Relaxed structures: Co3Ni2Si10

The amount of Zn in Co3Ni2Si10 was varied, by putting it in place of one Si atom (site 1 of 3) in cells of 30 and 15 atoms. In each cell the atoms and the lattice relaxed.

Co3Ni2Si10 (I4/mmm), relaxed in r2SCAN (our DFT code):
{"group": "I4/mmm", "cell": {"a": 3.765, "c": 26.695}, "sites": [["Co", "2a", 0, 0, 0], ["Co", "4e", 0, 0, 0.1995], ["Ni", "4e", 0, 0, 0.4], ["Si", "4d", 0, 0.5, 0.25], ["Si", "8g", 0, 0.5, 0.0492], ["Si", "8g", 0, 0.5, 0.1513]]}

Co3Ni2Si10 (I4/mmm), relaxed in PBEsol (our DFT code):
{"group": "I4/mmm", "cell": {"a": 3.765, "c": 26.687}, "sites": [["Co", "2a", 0, 0, 0], ["Co", "4e", 0, 0, 0.1995], ["Ni", "4e", 0, 0, 0.4], ["Si", "4d", 0, 0.5, 0.25], ["Si", "8g", 0, 0.5, 0.0492], ["Si", "8g", 0, 0.5, 0.1513]]}

Co3Ni2Si10 (I4/mmm), relaxed in SOGGA (VASP):
{"group": "I4/mmm", "cell": {"a": 3.755, "c": 26.613}, "sites": [["Co", "2a", 0, 0, 0], ["Co", "4e", 0, 0, 0.1995], ["Ni", "4e", 0, 0, 0.4], ["Si", "4d", 0, 0.5, 0.25], ["Si", "8g", 0, 0.5, 0.0492], ["Si", "8g", 0, 0.5, 0.1513]]}

Co3Ni2Si10 (I4/mmm), relaxed in r2SCAN+rVV10 (our DFT code):
{"group": "I4/mmm", "cell": {"a": 3.759, "c": 26.653}, "sites": [["Co", "2a", 0, 0, 0], ["Co", "4e", 0, 0, 0.1995], ["Ni", "4e", 0, 0, 0.4], ["Si", "4d", 0, 0.5, 0.25], ["Si", "8g", 0, 0.5, 0.0492], ["Si", "8g", 0, 0.5, 0.1513]]}

Co3Ni2Si10 (I4/mmm), relaxed in HSE06 (our DFT code):
{"group": "I4/mmm", "cell": {"a": 3.752, "c": 26.672}, "sites": [["Co", "2a", 0, 0, 0], ["Co", "4e", 0, 0, 0.1994], ["Ni", "4e", 0, 0, 0.4], ["Si", "4d", 0, 0.5, 0.25], ["Si", "8g", 0, 0.5, 0.0492], ["Si", "8g", 0, 0.5, 0.1514]]}

Zn substituting for Si (site 1 of 3) in Co3Ni2Si10 (I4/mmm), 5% Zn, relaxed in r2SCAN (our DFT code):
30
Lattice="3.7747 3.7725 0 3.7739 -3.7717 0 -1.8874 -1.8863 -13.4025" pbc="T T T"
Co 1.886 -5.593 -13.331
Co 1.887 -1.951 -13.331
Si 0 -1.886 -12.06
Si 3.774 -1.886 -12.059
Si 1.887 0 -12.082
Si 1.887 -3.772 -12.03
Ni 0.006 0 -10.694
Ni 3.768 0.001 -10.694
Si 1.887 -3.772 -9.342
Si 0 -1.886 -9.34
Si 3.774 -1.886 -9.341
Si 1.887 0 -9.341
Co 1.885 -1.887 -8.056
Co 1.889 1.887 -8.056
Si 1.887 -3.772 -6.711
Si 0 -1.886 -6.712
Si 3.774 -1.886 -6.718
Si 1.887 0 -6.713
Co 0.001 0 -5.376
Co 3.774 0 -5.376
Si 3.774 -1.886 -4.113
Si 1.887 0 -4.078
Si 5.661 0.001 -4.079
Si 3.775 1.886 -4.064
Ni 1.951 -1.886 -2.74
Ni 5.597 -1.885 -2.74
Si 3.774 -1.886 -1.308
Si 1.887 0 -1.303
Si 5.661 0.001 -1.303
Zn 3.775 1.886 -1.347

Zn substituting for Si (site 1 of 3) in Co3Ni2Si10 (I4/mmm), 5% Zn, relaxed in PBEsol (our DFT code):
30
Lattice="3.7736 3.7696 0 3.7724 -3.7684 0 -1.8868 -1.8848 -13.3977" pbc="T T T"
Co 1.886 -5.586 -13.327
Co 1.886 -1.951 -13.327
Si 0 -1.884 -12.057
Si 3.773 -1.884 -12.057
Si 1.887 0 -12.086
Si 1.886 -3.769 -12.023
Ni 0.008 0 -10.692
Ni 3.765 0.001 -10.692
Si 1.886 -3.769 -9.34
Si 0 -1.884 -9.337
Si 3.773 -1.884 -9.338
Si 1.887 0 -9.339
Co 1.884 -1.885 -8.052
Co 1.889 1.886 -8.052
Si 1.886 -3.769 -6.708
Si 0 -1.884 -6.708
Si 3.773 -1.884 -6.715
Si 1.887 0 -6.71
Co 0.001 -0.002 -5.374
Co 3.772 0.003 -5.374
Si 3.773 -1.884 -4.109
Si 1.887 0 -4.075
Si 5.659 0.001 -4.076
Si 3.773 1.885 -4.053
Ni 1.952 -1.884 -2.738
Ni 5.594 -1.884 -2.738
Si 3.773 -1.884 -1.309
Si 1.887 0 -1.304
Si 5.659 0.001 -1.304
Zn 3.773 1.885 -1.349

Zn substituting for Si (site 1 of 3) in Co3Ni2Si10 (I4/mmm), 5% Zn, relaxed in SOGGA (VASP):
30
Lattice="3.7645 3.7583 0 3.763 -3.7567 0 -1.8823 -1.8791 -13.3615" pbc="T T T"
Co 1.881 -5.571 -13.293
Co 1.882 -1.943 -13.293
Si 1.882 0 -12.052
Si 1.881 -3.757 -11.99
Si 0 -1.879 -12.025
Si 3.763 -1.878 -12.025
Ni 0.008 0 -10.664
Ni 3.756 0.001 -10.664
Si 1.881 -3.757 -9.317
Si 0 -1.879 -9.312
Si 3.763 -1.878 -9.313
Si 1.882 0 -9.316
Co 1.88 -1.879 -8.03
Co 1.884 1.88 -8.03
Si 1.881 -3.757 -6.689
Si 0 -1.879 -6.691
Si 3.763 -1.878 -6.698
Si 1.882 0 -6.691
Co 0.001 -0.002 -5.359
Co 3.763 0.003 -5.359
Si 3.763 -1.878 -4.095
Si 1.882 0 -4.064
Si 5.646 0.001 -4.064
Si 3.764 1.88 -4.041
Ni 1.945 -1.878 -2.729
Ni 5.582 -1.878 -2.729
Si 3.763 -1.878 -1.307
Si 1.882 0 -1.3
Si 5.646 0.001 -1.3
Zn 3.764 1.88 -1.345

Zn substituting for Si (site 1 of 3) in Co3Ni2Si10 (I4/mmm), 5% Zn, relaxed in r2SCAN+rVV10 (our DFT code):
30
Lattice="3.7694 3.7653 0 3.7685 -3.7645 0 -1.8847 -1.8827 -13.3789" pbc="T T T"
Co 1.884 -5.583 -13.309
Co 1.884 -1.946 -13.309
Si 1.884 0 -12.061
Si 1.884 -3.765 -12.009
Si 0 -1.882 -12.04
Si 3.769 -1.882 -12.039
Ni 0.006 0 -10.676
Ni 3.763 0.001 -10.676
Si 1.884 -3.765 -9.327
Si 0 -1.882 -9.323
Si 3.769 -1.882 -9.325
Si 1.884 0 -9.326
Co 1.882 -1.883 -8.042
Co 1.887 1.883 -8.042
Si 1.884 -3.765 -6.699
Si 0 -1.882 -6.7
Si 3.769 -1.882 -6.706
Si 1.884 0 -6.7
Co 0.001 0 -5.366
Co 3.768 0 -5.366
Si 3.769 -1.882 -4.103
Si 1.884 0 -4.07
Si 5.653 0.001 -4.07
Si 3.769 1.883 -4.054
Ni 1.947 -1.882 -2.734
Ni 5.591 -1.882 -2.734
Si 3.769 -1.882 -1.308
Si 1.884 0 -1.301
Si 5.653 0.001 -1.301
Zn 3.769 1.883 -1.345

Zn substituting for Si (site 1 of 3) in Co3Ni2Si10 (I4/mmm), 5% Zn, relaxed in HSE06 (our DFT code):
30
Lattice="3.7631 3.7598 0 3.7656 -3.7623 0 -1.8816 -1.8799 -13.3901" pbc="T T T"
Co 1.884 -5.57 -13.308
Co 1.883 -1.953 -13.308
Si 1.882 -0.001 -12.062
Si 1.883 -3.762 -12.006
Si 0.001 -1.881 -12.045
Si 3.765 -1.882 -12.043
Ni 0.006 -0.001 -10.678
Ni 3.758 0 -10.678
Si 1.883 -3.762 -9.329
Si 0.001 -1.881 -9.324
Si 3.765 -1.882 -9.327
Si 1.882 -0.001 -9.328
Co 1.88 -1.881 -8.051
Co 1.884 1.88 -8.051
Si 1.883 -3.762 -6.709
Si 0.001 -1.881 -6.71
Si 3.765 -1.882 -6.718
Si 1.882 -0.001 -6.71
Co 3.766 -3.76 -5.376
Co 3.764 -0.003 -5.376
Si 3.765 -1.882 -4.129
Si 1.882 -0.001 -4.085
Si 5.647 -0.002 -4.086
Si 3.764 1.879 -4.077
Ni 1.954 -1.881 -2.747
Ni 5.576 -1.882 -2.747
Si 3.765 -1.882 -1.301
Si 1.882 -0.001 -1.295
Si 5.647 -0.002 -1.295
Zn 3.764 1.879 -1.345

Zn substituting for Si (site 1 of 3) in Co3Ni2Si10 (I4/mmm), 10% Zn, relaxed in r2SCAN (our DFT code):
15
Lattice="0 -3.7804 0 -3.7915 0 0 1.8958 -1.8902 -13.4199" pbc="T T T"
Co -1.896 -1.89 -13.286
Si -1.896 -3.78 -12.06
Si 0 -1.89 -12.062
Ni 0 -3.78 -10.689
Si -1.896 -3.78 -9.344
Si 0 -1.89 -9.344
Co -1.896 -1.89 -8.06
Si -1.896 -3.78 -6.718
Si 0 -1.89 -6.727
Co 0 -3.78 -5.402
Si -1.896 -3.78 -4.098
Si 0 -1.89 -4.108
Ni -1.896 -1.89 -2.804
Zn 0 -1.89 -1.351
Si -1.896 -3.78 -1.306

Zn substituting for Si (site 1 of 3) in Co3Ni2Si10 (I4/mmm), 10% Zn, relaxed in PBEsol (our DFT code):
15
Lattice="0 -3.7806 0 -3.7886 0 0 1.8943 -1.8903 -13.3961" pbc="T T T"
Co -1.894 -1.89 -13.266
Si -1.894 -3.781 -12.046
Si 0 -1.89 -12.042
Ni 0 -3.781 -10.673
Si -1.894 -3.781 -9.33
Si 0 -1.89 -9.33
Co -1.894 -1.89 -8.044
Si -1.894 -3.781 -6.706
Si 0 -1.89 -6.713
Co 0 -3.781 -5.391
Si -1.894 -3.781 -4.086
Si 0 -1.89 -4.094
Ni -1.894 -1.89 -2.795
Si -1.894 -3.781 -1.306
Zn 0 -1.89 -1.346

Zn substituting for Si (site 1 of 3) in Co3Ni2Si10 (I4/mmm), 10% Zn, relaxed in SOGGA (VASP):
15
Lattice="0 -3.7713 0 -3.7788 0 0 1.8894 -1.8857 -13.3553" pbc="T T T"
Co -1.889 -1.886 -13.229
Si -1.889 -3.771 -12.009
Si 0 -1.886 -12.006
Ni 0 -3.771 -10.643
Si -1.889 -3.771 -9.303
Si 0 -1.886 -9.303
Co -1.889 -1.886 -8.02
Si -1.889 -3.771 -6.685
Si 0 -1.886 -6.692
Co 0 -3.771 -5.373
Si -1.889 -3.771 -4.071
Si 0 -1.886 -4.081
Ni -1.889 -1.886 -2.783
Si -1.889 -3.771 -1.303
Zn 0 -1.886 -1.341

Zn substituting for Si (site 1 of 3) in Co3Ni2Si10 (I4/mmm), 10% Zn, relaxed in r2SCAN+rVV10 (our DFT code):
15
Lattice="0 -3.7747 0 -3.785 0 0 1.8925 -1.8874 -13.3903" pbc="T T T"
Co -1.893 -1.887 -13.26
Si -1.893 -3.775 -12.036
Si 0 -1.887 -12.037
Ni 0 -3.775 -10.668
Si -1.893 -3.775 -9.325
Si 0 -1.887 -9.326
Co -1.893 -1.887 -8.042
Si -1.893 -3.775 -6.702
Si 0 -1.887 -6.712
Co 0 -3.775 -5.388
Si -1.893 -3.775 -4.086
Si 0 -1.887 -4.096
Ni -1.893 -1.887 -2.794
Si -1.893 -3.775 -1.304
Zn 0 -1.887 -1.348

Zn substituting for Si (site 1 of 3) in Co3Ni2Si10 (I4/mmm), 10% Zn, relaxed in HSE06 (our DFT code):
15
Lattice="0 -3.7783 0 -3.7849 0 0 1.8924 -1.8892 -13.3826" pbc="T T T"
Co -1.892 -1.889 -13.231
Si -1.892 -3.778 -12.022
Si 0 -1.889 -12.019
Ni 0 -3.778 -10.652
Si -1.892 -3.778 -9.312
Si 0 -1.889 -9.318
Co -1.892 -1.889 -8.039
Si -1.892 -3.778 -6.7
Si 0 -1.889 -6.711
Co 0 -3.778 -5.391
Si -1.892 -3.778 -4.094
Si 0 -1.889 -4.118
Ni -1.892 -1.889 -2.815
Si -1.892 -3.778 -1.298
Zn 0 -1.889 -1.342
